Computed properties of AuAg2Pd3 (Amm2)

AuAg2Pd3 was derived from AuAg2In3 (Amm2; itself made from Ag by substitution) by replacing In by Pd.

The geometry is from LDA (VASP, 450 eV cutoff) under symmetry constraints. Values from the machine-learned potential PET-OMat-S follow a separate relaxation.

Computing times, on virtual CPUs of a shared server
Method | k-points | One run
LDA (VASP) | 11×8×11 | 3.8 min on 1 CPU
PET-OMat-S | n/a | under 1 s on 1 CPU
One run is the wall time to compute the 6-atom cell from scratch, at fixed geometry with those k-points, plus any analysis of its bands, orbitals and charges, which differs between methods.

The cell's proportions changed by 24% as it relaxed. The density of states is a broadened average over interpolated bands, and can be 20% or more from the value at the Fermi level itself.

data_AuAg2Pd3
_symmetry_space_group_name_H-M 'Amm2'
_symmetry_Int_Tables_number 38
_cell_length_a 4.596
_cell_length_b 2.763
_cell_length_c 14.343
_cell_angle_alpha 90
_cell_angle_beta 90
_cell_angle_gamma 90
loop_
_atom_site_label
_atom_site_fract_x
_atom_site_fract_y
_atom_site_fract_z
Ag1 0.5 0 0.7768
Ag2 0.5 0 0.1117
Pd1 0 0 0.8891
Pd2 0 0 0.222
Pd3 0 0 0.5563
Au1 0.5 0 0.4442

Property | LDA | PET-OMat-S
Formation energy (eV/atom) | −0.049 | −0.069
Volume per atom (Å³) | 15.18 | 16.50
Bulk modulus (GPa) | n/a | 132
Density of states at E_F (states/eV per atom) | 0.48 | n/a

It has no band gap in LDA, and the states at the Fermi level are mainly Pd d.

At 0 K, PET-OMat-S finds no imaginary vibration in a supercell of 48 atoms.